Relaxed structures: PtNiF2

One point defect at a time was put into PtNiF2: Pt-on-Ni antisite; F interstitial. The perfect cell has 36 atoms. Its lattice was held, and the atoms relaxed.

A neutral Pt-on-Ni antisite in PtNiF2 (R-3m), 36-atom cell, spin-polarized, relaxed in r2SCAN:
{"group": "C2/m", "cell": {"a": 14.368, "b": 8.295, "c": 9.238, "beta": 99.95}, "sites": [["F", "4i", 0.0411, 0.5, 0.8742], ["F", "4i", 0.138, 0, 0.1411], ["F", "4i", 0.2086, 0, 0.8759], ["F", "8j", 0.0455, 0.1833, 0.8591], ["F", "8j", 0.125, 0.3336, 0.1242], ["F", "8j", 0.2084, 0.3326, 0.8742], ["Ni", "4g", 0, 0.3337, 0], ["Ni", "4i", 0.1664, 0.5, 0.9977], ["Ni", "8j", 0.1669, 0.1669, 0.0001], ["Pt", "2a", 0, 0, 0], ["Pt", "2d", 0, 0.5, 0.5], ["Pt", "4h", 0, 0.1664, 0.5], ["Pt", "4i", 0.1667, 0, 0.5005], ["Pt", "8j", 0.1667, 0.3334, 0.4999]]}

A neutral Pt-on-Ni antisite in PtNiF2 (R-3m), 36-atom cell, spin-polarized, relaxed in PBEsol:
{"group": "C2/m", "cell": {"a": 14.156, "b": 8.173, "c": 9.623, "beta": 99.41}, "sites": [["F", "4i", 0.0413, 0.5, 0.877], ["F", "4i", 0.1368, 0, 0.1413], ["F", "4i", 0.2084, 0, 0.8772], ["F", "8j", 0.0448, 0.1815, 0.8589], ["F", "8j", 0.1247, 0.3332, 0.1229], ["F", "8j", 0.2088, 0.3323, 0.877], ["Ni", "4g", 0, 0.332, 0], ["Ni", "4i", 0.1665, 0.5, 0.9988], ["Ni", "8j", 0.166, 0.1659, 0.0001], ["Pt", "2a", 0, 0, 0], ["Pt", "2d", 0, 0.5, 0.5], ["Pt", "4h", 0, 0.1666, 0.5], ["Pt", "4i", 0.1665, 0, 0.4983], ["Pt", "8j", 0.1667, 0.3334, 0.5002]]}

A neutral F interstitial in PtNiF2 (R-3m), 36-atom cell, spin-polarized, relaxed in r2SCAN:
37
Lattice="-4.1477 7.1839 0 -4.1477 -7.1839 0 1.3825 0.7982 9.0987" pbc="T T T"
Ni -2.769 -4.791 0.013
Ni -4.155 -2.399 0.025
Ni -1.384 -2.397 0.035
Ni -5.534 -0.003 0.013
Ni -2.768 -0.001 0.035
Ni 0 0 0.04
Ni -4.149 2.394 0.015
Ni -1.384 2.398 0.035
Ni -2.763 4.786 0.035
F -4.145 -5.584 1.171
F -5.53 -3.193 1.175
F -2.771 -3.2 1.161
F -6.909 -0.798 1.171
F -4.156 -0.8 1.161
F -1.385 -0.8 1.178
F -5.533 1.595 1.152
F -2.772 1.599 1.168
F -4.149 3.984 1.168
Pt -5.519 -3.187 4.398
Pt -2.763 -3.187 4.396
Pt -4.141 -0.799 4.396
Pt -5.491 1.619 4.481
Pt -2.792 1.619 4.483
Pt -4.141 3.957 4.483
Pt -4.141 -5.326 4.672
Pt -6.683 -0.924 4.672
Pt -1.599 -0.923 4.671
F 0.006 0.004 5.813
F -2.772 -3.195 7.979
F -4.153 -0.803 7.979
F -1.39 -0.802 7.999
F -5.54 1.591 7.977
F -2.762 1.592 7.977
F -0.001 1.603 8.004
F -4.15 3.996 7.977
F -1.38 3.992 7.984
F -2.76 6.382 8.004

A neutral F interstitial in PtNiF2 (R-3m), 36-atom cell, spin-polarized, relaxed in PBEsol:
37
Lattice="-4.0865 7.078 0 -4.0865 -7.078 0 1.3622 0.7864 9.4935" pbc="T T T"
Ni -2.727 -4.72 0.043
Ni -5.451 -0.001 0.043
Ni -4.088 2.359 0.044
Ni -4.093 -2.363 0.054
Ni -1.363 -2.361 0.057
Ni -2.727 0 0.057
Ni 0.001 0 0.061
Ni -1.363 2.363 0.059
Ni -2.721 4.716 0.059
F -4.084 -5.503 1.23
F -2.727 -3.15 1.226
F -5.449 -3.146 1.239
F -6.808 -0.786 1.23
F -4.092 -0.787 1.226
F -1.364 -0.787 1.233
F -5.451 1.572 1.218
F -2.729 1.574 1.229
F -4.087 3.928 1.229
Pt -5.422 -3.13 4.495
Pt -2.743 -3.132 4.489
Pt -4.083 -0.809 4.489
Pt -5.417 1.591 4.557
Pt -2.747 1.591 4.558
Pt -4.082 3.904 4.558
Pt -4.081 -5.289 4.853
Pt -6.621 -0.89 4.853
Pt -1.547 -0.893 4.854
F 0.001 0.001 6.106
F -2.729 -3.146 8.367
F -4.089 -0.79 8.367
F -1.369 -0.79 8.381
F -5.454 1.57 8.364
F -2.722 1.57 8.364
F 0 1.579 8.384
F -4.088 3.935 8.364
F -1.36 3.933 8.37
F -2.719 6.288 8.384
